Relaxed structures: Sb4S3Te3

Biaxial strain was applied to Sb4S3Te3 in the (001) plane. Positive strain is tensile. Indices refer to the conventional cell of the ordered crystal (C2/m). The atoms and the rest of the lattice relaxed, so that the only stress is the imposed one.

Sb4S3Te3 (C2/m), unstable to distortion according to a learned potential, relaxed in r2SCAN+D3(BJ) (our DFT code):
{"group": "C2/m", "cell": {"a": 20.656, "b": 4.084, "c": 6.939, "beta": 94.26}, "sites": [["S", "2d", 0, 0.5, 0.5], ["S", "4i", 0.153, 0.5, 0.8532], ["Sb", "4i", 0.0867, 0, 0.6689], ["Sb", "4i", 0.1001, 0.5, 0.1765], ["Te", "2a", 0, 0, 0], ["Te", "4i", 0.1872, 0, 0.3629]]}

Sb4S3Te3 (C2/m), unstable to distortion according to a learned potential, relaxed in optB86b-vdW (VASP):
{"group": "C2/m", "cell": {"a": 20.415, "b": 4.105, "c": 6.972, "beta": 94.46}, "sites": [["S", "2d", 0, 0.5, 0.5], ["S", "4i", 0.1564, 0.5, 0.8571], ["Sb", "4i", 0.0892, 0, 0.6707], ["Sb", "4i", 0.1004, 0.5, 0.1816], ["Te", "2a", 0, 0, 0], ["Te", "4i", 0.1909, 0, 0.3666]]}

Sb4S3Te3 (C2/m), unstable to distortion according to a learned potential, relaxed in r2SCAN+D4 (our DFT code):
{"group": "C2/m", "cell": {"a": 20.803, "b": 4.09, "c": 6.952, "beta": 94.18}, "sites": [["S", "2d", 0, 0.5, 0.5], ["S", "4i", 0.1519, 0.5, 0.8523], ["Sb", "4i", 0.0861, 0, 0.6686], ["Sb", "4i", 0.0998, 0.5, 0.1757], ["Te", "2a", 0, 0, 0], ["Te", "4i", 0.1861, 0, 0.3623]]}

Sb4S3Te3 (C2/m), unstable to distortion according to a learned potential, relaxed in LDA (SIESTA):
{"group": "C2/m", "cell": {"a": 19.918, "b": 4.09, "c": 6.94, "beta": 94.17}, "sites": [["S", "2d", 0, 0.5, 0.5], ["S", "4i", 0.159, 0.5, 0.8546], ["Sb", "4i", 0.0906, 0, 0.6693], ["Sb", "4i", 0.1008, 0.5, 0.1827], ["Te", "2a", 0, 0, 0], ["Te", "4i", 0.1934, 0, 0.3653]]}

Sb4S3Te3 (C2/m), -2% biaxial strain in the (001) plane, relaxed in r2SCAN+D3(BJ) (our DFT code):
{"group": "C2/m", "cell": {"a": 20.251, "b": 4.002, "c": 7.027, "beta": 93.7}, "sites": [["S", "2d", 0, 0.5, 0.5], ["S", "4i", 0.1559, 0.5, 0.8579], ["Sb", "4i", 0.0885, 0, 0.6723], ["Sb", "4i", 0.101, 0.5, 0.1794], ["Te", "2a", 0, 0, 0], ["Te", "4i", 0.1898, 0, 0.364]]}

Sb4S3Te3 (C2/m), -2% biaxial strain in the (001) plane, relaxed in PBE+D3(BJ) (our DFT code):
{"group": "C2/m", "cell": {"a": 19.74, "b": 3.994, "c": 7.018, "beta": 93.78}, "sites": [["S", "2d", 0, 0.5, 0.5], ["S", "4i", 0.1602, 0.5, 0.8616], ["Sb", "4i", 0.0915, 0, 0.6734], ["Sb", "4i", 0.1012, 0.5, 0.1846], ["Te", "2a", 0, 0, 0], ["Te", "4i", 0.1945, 0, 0.3672]]}

Sb4S3Te3 (C2/m), -2% biaxial strain in the (001) plane, relaxed in LDA (SIESTA):
{"group": "C2/m", "cell": {"a": 19.521, "b": 4.008, "c": 7.056, "beta": 93.58}, "sites": [["S", "2d", 0, 0.5, 0.5], ["S", "4i", 0.162, 0.5, 0.8595], ["Sb", "4i", 0.0922, 0, 0.6729], ["Sb", "4i", 0.1013, 0.5, 0.1848], ["Te", "2a", 0, 0, 0], ["Te", "4i", 0.1952, 0, 0.3668]]}

Sb4S3Te3 (C2/m), -1% biaxial strain in the (001) plane, relaxed in r2SCAN+D3(BJ) (our DFT code):
{"group": "C2/m", "cell": {"a": 20.458, "b": 4.043, "c": 6.981, "beta": 93.96}, "sites": [["S", "2d", 0, 0.5, 0.5], ["S", "4i", 0.1544, 0.5, 0.8553], ["Sb", "4i", 0.0876, 0, 0.6704], ["Sb", "4i", 0.1006, 0.5, 0.1778], ["Te", "2a", 0, 0, 0], ["Te", "4i", 0.1886, 0, 0.3633]]}

Sb4S3Te3 (C2/m), -1% biaxial strain in the (001) plane, relaxed in LDA (SIESTA):
{"group": "C2/m", "cell": {"a": 19.72, "b": 4.049, "c": 6.995, "beta": 93.86}, "sites": [["S", "2d", 0, 0.5, 0.5], ["S", "4i", 0.1605, 0.5, 0.8569], ["Sb", "4i", 0.0914, 0, 0.671], ["Sb", "4i", 0.101, 0.5, 0.1837], ["Te", "2a", 0, 0, 0], ["Te", "4i", 0.1944, 0, 0.3659]]}

Sb4S3Te3 (C2/m), +1% biaxial strain in the (001) plane, relaxed in r2SCAN+D3(BJ) (our DFT code):
{"group": "C2/m", "cell": {"a": 20.87, "b": 4.125, "c": 6.9, "beta": 94.62}, "sites": [["S", "2d", 0, 0.5, 0.5], ["S", "4i", 0.1514, 0.5, 0.8519], ["Sb", "4i", 0.0858, 0, 0.6678], ["Sb", "4i", 0.0996, 0.5, 0.1758], ["Te", "2a", 0, 0, 0], ["Te", "4i", 0.1857, 0, 0.3634]]}

Sb4S3Te3 (C2/m), +1% biaxial strain in the (001) plane, relaxed in LDA (SIESTA):
{"group": "C2/m", "cell": {"a": 20.118, "b": 4.131, "c": 6.887, "beta": 94.53}, "sites": [["S", "2d", 0, 0.5, 0.5], ["S", "4i", 0.1575, 0.5, 0.8526], ["Sb", "4i", 0.0897, 0, 0.6679], ["Sb", "4i", 0.1004, 0.5, 0.1819], ["Te", "2a", 0, 0, 0], ["Te", "4i", 0.1923, 0, 0.3653]]}

Sb4S3Te3 (C2/m), +2% biaxial strain in the (001) plane, relaxed in r2SCAN+D3(BJ) (our DFT code):
{"group": "C2/m", "cell": {"a": 21.073, "b": 4.166, "c": 6.865, "beta": 95.01}, "sites": [["S", "2d", 0, 0.5, 0.5], ["S", "4i", 0.1499, 0.5, 0.851], ["Sb", "4i", 0.0849, 0, 0.6671], ["Sb", "4i", 0.0989, 0.5, 0.1752], ["Te", "2a", 0, 0, 0], ["Te", "4i", 0.1841, 0, 0.3641]]}

Sb4S3Te3 (C2/m), +2% biaxial strain in the (001) plane, relaxed in optB86b-vdW (VASP):
{"group": "C2/m", "cell": {"a": 20.82, "b": 4.187, "c": 6.883, "beta": 95.33}, "sites": [["S", "2d", 0, 0.5, 0.5], ["S", "4i", 0.1534, 0.5, 0.8551], ["Sb", "4i", 0.0874, 0, 0.669], ["Sb", "4i", 0.0995, 0.5, 0.1807], ["Te", "2a", 0, 0, 0], ["Te", "4i", 0.1882, 0, 0.3683]]}

Sb4S3Te3 (C2/m), +2% biaxial strain in the (001) plane, relaxed in r2SCAN+D4 (our DFT code):
{"group": "C2/m", "cell": {"a": 21.224, "b": 4.172, "c": 6.883, "beta": 95.02}, "sites": [["S", "2d", 0, 0.5, 0.5], ["S", "4i", 0.1488, 0.5, 0.851], ["Sb", "4i", 0.0842, 0, 0.6674], ["Sb", "4i", 0.0984, 0.5, 0.175], ["Te", "2a", 0, 0, 0], ["Te", "4i", 0.1828, 0, 0.3645]]}

Sb4S3Te3 (C2/m), +2% biaxial strain in the (001) plane, relaxed in LDA (SIESTA):
{"group": "C2/m", "cell": {"a": 20.314, "b": 4.172, "c": 6.84, "beta": 94.93}, "sites": [["S", "2d", 0, 0.5, 0.5], ["S", "4i", 0.156, 0.5, 0.8513], ["Sb", "4i", 0.0889, 0, 0.667], ["Sb", "4i", 0.1, 0.5, 0.1814], ["Te", "2a", 0, 0, 0], ["Te", "4i", 0.191, 0, 0.3659]]}

Sb4S3Te3 (C2/m), +2% biaxial strain in the (001) plane, other dimensions held, relaxed in r2SCAN+D3(BJ) (our DFT code):
{"group": "C2/m", "cell": {"a": 21.077, "b": 4.166, "c": 6.94, "beta": 94.34}, "sites": [["S", "2d", 0, 0.5, 0.5], ["S", "4i", 0.1492, 0.5, 0.8482], ["Sb", "4i", 0.0845, 0, 0.6662], ["Sb", "4i", 0.0985, 0.5, 0.1725], ["Te", "2a", 0, 0, 0], ["Te", "4i", 0.1831, 0, 0.36]]}

Sb4S3Te3 (C2/m), +2% biaxial strain in the (001) plane, other dimensions held, relaxed in LDA (SIESTA):
{"group": "C2/m", "cell": {"a": 20.317, "b": 4.172, "c": 6.94, "beta": 94.27}, "sites": [["S", "2d", 0, 0.5, 0.5], ["S", "4i", 0.1551, 0.5, 0.8491], ["Sb", "4i", 0.0883, 0, 0.6667], ["Sb", "4i", 0.0997, 0.5, 0.1791], ["Te", "2a", 0, 0, 0], ["Te", "4i", 0.1898, 0, 0.3637]]}
